Relaxed structures: CaPbSn2Te4

In CaPbSn2Te4, a fraction x of the Te atoms was replaced by S. Every composition used one cell of 16 atoms with 8 of these sites, and the atoms and the lattice relaxed.

CaPbSn2Te4 (Imma), relaxed in r2SCAN (VASP):
{"group": "Imma", "cell": {"a": 9.091, "b": 9.116, "c": 12.879}, "sites": [["Ca", "4d", 0.25, 0.25, 0.75], ["Pb", "4a", 0, 0, 0], ["Sn", "4b", 0, 0, 0.5], ["Sn", "4c", 0.25, 0.25, 0.25], ["Te", "8h", 0, 0.0009, 0.7471], ["Te", "8i", 0.2446, 0.25, 0.5006]]}

CaPbSn2Te4 (Imma), relaxed in PBEsol (VASP):
{"group": "Imma", "cell": {"a": 8.969, "b": 8.996, "c": 12.709}, "sites": [["Ca", "4d", 0.25, 0.25, 0.75], ["Pb", "4b", 0, 0, 0.5], ["Sn", "4a", 0, 0, 0], ["Sn", "4c", 0.25, 0.25, 0.25], ["Te", "8h", 0, 0.0006, 0.753], ["Te", "8i", 0.2444, 0.25, 0.9995]]}

CaPbSn2Te3S (C2/m), unstable to distortion according to a learned potential, relaxed in PBEsol (VASP):
{"group": "C2/m", "cell": {"a": 15.282, "b": 8.815, "c": 8.835, "beta": 125.28}, "sites": [["Ca", "4e", 0.25, 0.25, 0], ["Pb", "2a", 0, 0, 0], ["Pb", "2c", 0, 0, 0.5], ["S", "4i", 0.2465, 0.5, 0.2409], ["Sn", "2b", 0, 0.5, 0], ["Sn", "2d", 0, 0.5, 0.5], ["Sn", "4f", 0.25, 0.25, 0.5], ["Te", "4i", 0.2469, 0.5, 0.7483], ["Te", "8j", 0.0007, 0.2556, 0.7505]]}

CaPbSn2Te2S2 (Imma), unstable to distortion according to a learned potential, relaxed in PBEsol (VASP):
{"group": "Imma", "cell": {"a": 8.63, "b": 8.647, "c": 12.208}, "sites": [["Ca", "4d", 0.25, 0.25, 0.75], ["Pb", "4b", 0, 0, 0.5], ["S", "8h", 0, 0.0058, 0.7538], ["Sn", "4a", 0, 0, 0], ["Sn", "4c", 0.25, 0.25, 0.25], ["Te", "8i", 0.2443, 0.25, 0.999]]}

CaPbSn2TeS3 (C2/m), unstable to distortion according to a learned potential, relaxed in PBEsol (VASP):
{"group": "C2/m", "cell": {"a": 14.56, "b": 8.45, "c": 8.411, "beta": 125.22}, "sites": [["Ca", "2a", 0, 0, 0], ["Ca", "2c", 0, 0, 0.5], ["Pb", "4e", 0.25, 0.25, 0], ["S", "4i", 0.2468, 0, 0.7404], ["S", "8j", 0.0036, 0.244, 0.2535], ["Sn", "2b", 0, 0.5, 0], ["Sn", "2d", 0, 0.5, 0.5], ["Sn", "4f", 0.25, 0.25, 0.5], ["Te", "4i", 0.2483, 0, 0.2541]]}

CaPbSn2S4 (Imma), relaxed in PBEsol (VASP):
{"group": "Imma", "cell": {"a": 8.14, "b": 8.211, "c": 11.559}, "sites": [["Ca", "4d", 0.25, 0.25, 0.75], ["Pb", "4b", 0, 0, 0.5], ["S", "8h", 0, 0.0066, 0.7534], ["S", "8i", 0.2436, 0.25, 0.9964], ["Sn", "4a", 0, 0, 0], ["Sn", "4c", 0.25, 0.25, 0.25]]}
